Orthorhombic PTaO4 from first principles

PTaO4 was modelled from BiNbO4 (Cmmm; itself made from VO2 by substitution) by replacing Bi by P, then replacing Nb by Ta.

Structure relaxed by PBEsol in a DFT program. Relaxed separately: the machine-learned potential SevenNet-0.

Computing times, on virtual CPUs of a shared Intel Xeon (Granite Rapids) server
Method | k-points | One run
PBEsol | 8×8×14 | 35 s on 1 CPU
r2SCAN | 8×8×14 | 37 s on 1 CPU
HSE06 | 4×4×8 | 1.8 min on 1 CPU
SevenNet-0 | n/a | under 1 s on 1 CPU
One run is the wall time to compute the 6-atom cell from scratch, at fixed geometry with those k-points, plus any analysis of its bands, orbitals and charges, which differs between methods.

A machine-learned potential finds that this structure, once disturbed, distorts and gains at least 7 meV per atom. The formation energy's elemental references include orthorhombic P. A review of the runs doubts the band gap from r2SCAN, as the k-points may have missed a band edge, or a crossing of bands.

Property | Method and value
Formation energy (eV/atom) | PBEsol gives −2.072
Volume per atom (Å³) | PBEsol gives 9.45, SevenNet-0 gives 9.80
Bulk modulus (GPa) | PBEsol gives 281, SevenNet-0 gives 280
Shear modulus (GPa) | PBEsol gives 156, SevenNet-0 gives 80
Highest TO phonon at Γ (cm⁻¹) | PBEsol gives 804, SevenNet-0 gives 872

It has no band gap in PBEsol.

At 0 K, PBEsol finds no imaginary vibration at the zone centre.

The crystal is orthorhombic (Cmmm). Its primitive cell in extended XYZ format, in Å:
6
Lattice="3.2761 -3.2399 0 3.2761 3.2399 0 0 0 2.6706" pbc="T T T"
O 3.276 -1.158 0
O 3.276 1.158 0
O 4.935 0 1.335
O 1.618 0 1.335
Ta 0 0 0
P 3.276 0 1.335

Ta has 6 O at 2.08 to 2.10 Å; P has 6 O at 1.66 to 1.77 Å.